Trigonal InCrO3 from first principles

The starting structure is a calculated one from the Alexandria database (agm002302754).

HSE06: hybrid DFT (our DFT code), gave the structure
r2SCAN: meta-GGA DFT (our DFT code), relaxed for itself
SevenNet-0: machine-learned potential, relaxed for itself

Computing times, on virtual CPUs of a shared AMD EPYC server
Method | k-points | One run
HSE06 (our DFT code) | 7×7×7 | 47 s on 8 CPUs
HSE06 (VASP) | 3×3×3 | not given
r2SCAN (our DFT code) | 7×7×7 | 87 s on 1 CPU
mBEEF (VASP) | 7×7×7 | not given
r2SCAN+rVV10 (our DFT code) | 7×7×7 | 52 s on 1 CPU
HISS (our DFT code) | 3×3×3 | 56 s on 1 CPU
SevenNet-0 | n/a | under 1 s on 1 CPU
PBEsol+DMFT (w2dynamics) | 8×8×8 | not given
One run is the wall time to compute the 10-atom cell from scratch, at fixed geometry with those k-points, plus any analysis of its bands, orbitals and charges, which differs between methods. Semilocal runs correct the energies, forces and stresses of HSE06 (VASP) and HISS (our DFT code) for a coarse k-mesh, and a single run's time leaves them out. DMFT's k-points and times are for primitive cells, which can have fewer atoms, and one run covers its bands and all the iterations of its loop.

Bulk InCrO3 was computed with parallel spins. At its relaxed geometry under PBEsol, the lower of two antiparallel starts ends within 15 meV per magnetic atom, so the true order is left open.

The crystal is trigonal (R-3). Its primitive cell in extended XYZ format, in Å:
10
Lattice="2.6113 1.5076 4.7063 -2.6113 1.5076 4.7063 0 -3.0153 4.7063" pbc="T T T"
O -1.053 -1.41 5.809
O 1.053 1.41 8.31
O -0.695 1.617 5.809
O 0.695 -1.617 8.31
O 1.748 -0.206 5.809
O -1.748 0.206 8.31
Cr 0 0 9.261
Cr 0 0 4.857
In 0 0 12.183
In 0 0 1.935

Property | HSE06 | r2SCAN | SevenNet-0
Band gap (eV) | 3.51 | 1.91 | n/a
Formation energy (eV/atom) | −1.950 | −2.094 | n/a
Spin moment per atom (μB) | 0.60 | 0.60 | n/a
Volume per atom (Å³) | 11.12 | 11.18 | 11.71
Bulk modulus (GPa) | n/a | n/a | 180

In HSE06 the conduction edge is mainly In s and O s. The hybrid HISS in our DFT code disagrees on the band gap, giving 4.76 eV. PBEsol in our DFT code disagrees on the band gap, giving 0.72 eV. Dynamical mean-field theory (PBEsol+DMFT in w2dynamics; U = 5.7 eV and J = 0.7 eV on Cr d; a static U of 8 eV on O p) describes the paramagnet at 600 K. Such results depend on U and J, and a gap is typically 0.6 eV off. The paramagnet is an insulator, whose states are 80% Cr d just below the gap and 73% just above. It has a gap of about 2.8 eV and unscreened d moments of up to 2.9 μB.

A sample of this composition has been made, with a cell that fits Pnma (Ding et al., 2018).

At 0 K, PBEsol in our DFT code finds no imaginary vibration at the zone centre.